Relaxed structures: TlReS4

Hydrostatic pressure was applied to TlReS4. The atoms and the lattice relaxed at each pressure.

TlReS4 (I41/amd), unstable to distortion according to a learned potential, relaxed in revTPSS (VASP):
{"group": "I4_1/amd", "origin": 2, "cell": {"a": 6.615, "c": 16.551}, "sites": [["Re", "4b", 0, 0.25, 0.375], ["S", "16h", 0, 0.0162, 0.6993], ["Tl", "4a", 0, 0.25, 0.875]]}

TlReS4 (I41/amd), at 1 GPa, relaxed in PBE (VASP):
{"group": "I4_1/amd", "origin": 2, "cell": {"a": 6.561, "c": 16.522}, "sites": [["Re", "4a", 0, 0.25, 0.875], ["S", "16h", 0, 0.0187, 0.1996], ["Tl", "4b", 0, 0.25, 0.375]]}

TlReS4 (I41/amd), at 1 GPa, relaxed in revTPSS (VASP):
{"group": "I4_1/amd", "origin": 2, "cell": {"a": 6.506, "c": 16.235}, "sites": [["Re", "4a", 0, 0.25, 0.875], ["S", "16h", 0, 0.0199, 0.2007], ["Tl", "4b", 0, 0.25, 0.375]]}

TlReS4 (I41/amd), at 2 GPa, relaxed in PBE (VASP):
{"group": "I4_1/amd", "origin": 2, "cell": {"a": 6.469, "c": 16.264}, "sites": [["Re", "4a", 0, 0.25, 0.875], ["S", "16h", 0, 0.0218, 0.2008], ["Tl", "4b", 0, 0.25, 0.375]]}

TlReS4 (I41/amd), at 2 GPa, relaxed in revTPSS (VASP):
{"group": "I4_1/amd", "origin": 2, "cell": {"a": 6.425, "c": 16.014}, "sites": [["Re", "4a", 0, 0.25, 0.875], ["S", "16h", 0, 0.0226, 0.2018], ["Tl", "4b", 0, 0.25, 0.375]]}

TlReS4 (I41/amd), at 3 GPa, relaxed in PBE (VASP):
{"group": "I4_1/amd", "origin": 2, "cell": {"a": 6.395, "c": 16.07}, "sites": [["Re", "4a", 0, 0.25, 0.875], ["S", "16h", 0, 0.0242, 0.2017], ["Tl", "4b", 0, 0.25, 0.375]]}

TlReS4 (I41/amd), at 3 GPa, relaxed in revTPSS (VASP):
{"group": "I4_1/amd", "origin": 2, "cell": {"a": 6.357, "c": 15.85}, "sites": [["Re", "4a", 0, 0.25, 0.875], ["S", "16h", 0, 0.0247, 0.2026], ["Tl", "4b", 0, 0.25, 0.375]]}
